In2GaN3 (Pm)

The starting structure is that of InN (F-43m), with 1/3 of the In replaced by Ga in one ordered arrangement.

PBEsol: plane-wave DFT (VASP), gave the structure
PET-OMat-S: machine-learned potential, relaxed for itself

Computing times, on virtual CPUs of a shared server
Method | k-points | One run
PBEsol (VASP) | 4×7×3 | 4.4 min on 1 CPU
PET-OMat-S | n/a | under 1 s on 1 CPU
One run is the wall time to compute the 12-atom cell from scratch, at fixed geometry with those k-points, plus any analysis of its bands, orbitals and charges, which differs between methods.

The crystal is monoclinic (Pm). Its primitive cell in extended XYZ format, in Å:
12
Lattice="0 5.9264 0 3.3984 0 0 0 -0.0521 -8.3649" pbc="T T T"
N 0 0.105 -2.177
N 0 2.088 -4.76
N 0 3.892 -7.533
N 1.699 2.839 -2.161
N 1.699 4.787 -5.008
N 1.699 0.94 -7.621
Ga 0 1.976 -2.8
Ga 0 3.897 -5.575
In 0 5.916 -0.01
In 1.699 2.909 -8.364
In 1.699 4.893 -2.863
In 1.699 0.979 -5.501

In has 4 N at 2.10 to 2.17 Å; Ga has 4 N at 1.96 to 2.01 Å.

Property | PBEsol | PET-OMat-S
Formation energy (eV/atom) | −0.174 | −0.102
Volume per atom (Å³) | 14.04 | 14.56
Bulk modulus (GPa) | n/a | 131

It has no band gap in PBEsol. The tight-binding model GFN1-xTB disagrees on the bulk modulus, giving 84 GPa. Local-orbital PBEsol in the program SIESTA disagrees on the formation energy, giving −0.314 eV/atom.

At 0 K, PET-OMat-S finds no imaginary vibration in a supercell of 24 atoms.